Crystal record: Na2H6SeSO10 (P1)

Na2H6SeSO10 was built from NaH3SO5 (Cc) by replacing 50% of the S by Se in an ordered pattern.

The geometry is from r2SCAN (our DFT code, 500 eV cutoff). Single-point runs followed with the hybrid HSE06 (VASP). Values from PBEsol (our DFT code) follow a separate relaxation.

Computing times, on virtual CPUs of a shared Intel Xeon (Granite Rapids) server
Method | k-points | One run
r2SCAN (our DFT code) | 4×4×3 | 3.6 min on 1 CPU
PBEsol (our DFT code) | 4×4×3 | 2.5 min on 1 CPU
r2SCAN+D4 (our DFT code) | 4×4×3 | 86 s on 1 CPU
HSE06 (VASP) | 2×2×2 | not given
One run is the wall time to compute the 20-atom cell from scratch, at fixed geometry with those k-points, plus any analysis of its bands, orbitals and charges, which differs between methods.

The formation energy's elemental references include the S8 molecule.

The crystal is triclinic (P1). Its primitive cell in extended XYZ format, in Å:
20
Lattice="3.9323 -3.8985 0.0028 3.9651 3.9315 0.0059 -3.6698 -0.012 7.1648" pbc="T T T"
H 2.409 1.565 5.586
H 4.317 -1.509 2.053
H 1.046 1.976 5.008
H 3.008 -2.005 1.412
H 1.12 -0.349 0.051
H -0.725 0.34 3.518
O 4.283 -0.266 4.659
O 6.26 0.164 1.103
O 2.395 -2.465 4.395
O 4.194 2.5 0.939
O -1.931 0.236 6.697
O -0.108 -0.233 2.96
O 0.221 -1.782 5.862
O 2.26 1.952 2.304
O 1.547 1.199 5.317
O 3.448 -1.203 1.742
Na 2.252 -0.172 3.49
Na 0.483 0.231 7.163
Se 1.162 -2.988 5.327
S 3.092 3.012 1.759

At 0 K, PBEsol finds no imaginary vibration at the zone centre.

Property | Method and value
Band gap (eV) | r2SCAN gives 4.80, HSE06 gives 6.14, PBEsol gives 4.04
Formation energy (eV/atom) | r2SCAN gives −1.283, PBEsol gives −1.289
Volume per atom (Å³) | r2SCAN gives 11.08, PBEsol gives 11.21
Mean static permittivity | PBEsol gives 5.6
Bulk modulus (GPa) | r2SCAN gives 28, PBEsol gives 25

In r2SCAN the gap is nearly direct; the valence edge is mainly O p.